Computed properties of Ga7N3As3Sb (R3m)

The starting structure is that of GaAs (F-43m), with 3/7 of the As replaced by N and 1/7 of the As replaced by Sb in one ordered arrangement.

How was it computed?
We optimised the atoms and lattice with plane-wave PBE in VASP, keeping the symmetry. For comparison we relaxed it with the machine-learned potential MACE-MPA-0.

Computing times, on virtual CPUs of a shared server
Method | k-points | One run
PBE (VASP) | 9×9×9 | 3.3 min on 12 CPUs
MACE-MPA-0 | n/a | under 1 s on 1 CPU
One run is the wall time to compute the 14-atom cell from scratch, at fixed geometry with those k-points, plus any analysis of its bands, orbitals and charges, which differs between methods.

The density of states is a broadened average over interpolated bands, and can be 20% or more from the value at the Fermi level itself.

Where are the atoms?
The crystal is trigonal (R3m). Its primitive cell in POSCAR format:
Ga7N3As3Sb
1.0
1.8765 3.2503 0
-1.8765 3.2503 0
0 -2.1668 21.9885
N Ga As Sb
3 7 3 1
Direct
0.9642 0.9642 0.8925
0.5399 0.5399 0.6197
0.3883 0.3883 0.165
0.9939 0.9939 0.9818
0.2895 0.2895 0.8685
0.5699 0.5699 0.7096
0.866 0.866 0.598
0.1463 0.1463 0.439
0.4175 0.4175 0.2525
0.7134 0.7134 0.1403
0.2519 0.2519 0.7557
0.8276 0.8276 0.4828
0.676 0.676 0.028
0.1056 0.1056 0.3167

What does the calculation predict?
Method | Formation energy (eV/atom) | Volume per atom (Å³) | Bulk modulus (GPa) | Density of states within 0.4 eV of E_F (states/eV per atom)
PBE | 0.008 | 19.16 | n/a | 0.16
MACE-MPA-0 | −0.075 | 18.73 | 68 | n/a

It has no band gap in PBE.

What is known of its stability?
At 0 K, MACE-MPA-0 finds no imaginary vibration in a supercell of 56 atoms.